Relaxed structures: Mn4InAlB4

In Mn4InAlB4, the spins of the Mn atoms were started parallel, alternating in sign from one plane of Mn to the next, or absent. Indices refer to the conventional cell of the ordered crystal (Cmmm). The atoms, the lattice and the sizes of the moments relaxed in each state.

Mn4InAlB4 (Cmmm), spins ferromagnetic, relaxed in PBEsol (VASP):
{"group": "Cmmm", "cell": {"a": 2.853, "b": 11.85, "c": 5.673}, "sites": [["Al", "2d", 0, 0, 0.5], ["B", "4i", 0, 0.2099, 0], ["B", "4j", 0, 0.2063, 0.5], ["In", "2a", 0, 0, 0], ["Mn", "8n", 0, 0.3438, 0.2537]]}

Mn4InAlB4 (Cmmm), spins alternating (001) planes, relaxed in PBEsol (VASP):
{"group": "Cmmm", "cell": {"a": 2.875, "b": 11.767, "c": 5.664}, "sites": [["Al", "2d", 0, 0, 0.5], ["B", "4i", 0, 0.2103, 0], ["B", "4j", 0, 0.2065, 0.5], ["In", "2a", 0, 0, 0], ["Mn", "8n", 0, 0.3456, 0.2539]]}

Mn4InAlB4 (Cmmm), spins alternating (100) planes, relaxed in PBEsol (VASP):
{"group": "Cmmm", "cell": {"a": 2.849, "b": 11.863, "c": 5.673}, "sites": [["Al", "2d", 0, 0, 0.5], ["B", "4i", 0, 0.2099, 0], ["B", "4j", 0, 0.2064, 0.5], ["In", "2a", 0, 0, 0], ["Mn", "8n", 0, 0.3436, 0.2535]]}

Mn4InAlB4 (Cmmm), no spin, relaxed in PBEsol (VASP):
{"group": "Cmmm", "cell": {"a": 2.848, "b": 11.861, "c": 5.674}, "sites": [["Al", "2d", 0, 0, 0.5], ["B", "4i", 0, 0.2099, 0], ["B", "4j", 0, 0.2063, 0.5], ["In", "2a", 0, 0, 0], ["Mn", "8n", 0, 0.3436, 0.2535]]}
